Relaxed structures: InGa2AsSb2

In InGa2AsSb2, one As atom in 4 was replaced by P or Se. All runs used one cell of 24 atoms, in which the atoms and the lattice relaxed.

P substituting for As in InGa2AsSb2 (P3m1), 1 in 4, relaxed in PBEsol (VASP):
{"group": "P3m1", "cell": {"a": 8.605, "c": 10.608}, "sites": [["As", "3d", 0.0001, 0.5001, 0.2626], ["Ga", "1b", "1/3", "2/3", 0.6563], ["Ga", "1c", "2/3", "1/3", 0.3262], ["Ga", "3d", 0.1626, 0.3251, 0.3256], ["Ga", "3d", 0.333, 0.1665, 0.6614], ["In", "1a", 0, 0, 0.0221], ["In", "3d", 0.0006, 0.5003, 0.0152], ["P", "1a", 0, 0, 0.2623], ["Sb", "1b", "1/3", "2/3", 0.9049], ["Sb", "1c", "2/3", "1/3", 0.5778], ["Sb", "3d", 0.1657, 0.3315, 0.576], ["Sb", "3d", 0.3313, 0.1656, 0.9093]]}

Se substituting for As in InGa2AsSb2 (P3m1), 1 in 4, relaxed in PBEsol (VASP):
{"group": "P3m1", "cell": {"a": 8.714, "c": 10.592}, "sites": [["As", "3d", 0.5004, 0.0009, 0.2624], ["Ga", "1b", "1/3", "2/3", 0.6564], ["Ga", "1c", "2/3", "1/3", 0.3276], ["Ga", "3d", 0.1734, 0.3469, 0.3271], ["Ga", "3d", 0.3337, 0.1669, 0.6608], ["In", "1a", 0, 0, 0.0082], ["In", "3d", 0.0031, 0.5016, 0.0144], ["Sb", "1b", "1/3", "2/3", 0.9062], ["Sb", "1c", "2/3", "1/3", 0.579], ["Sb", "3d", 0.1658, 0.3316, 0.578], ["Sb", "3d", 0.3363, 0.1682, 0.9106], ["Se", "1a", 0, 0, 0.2624]]}
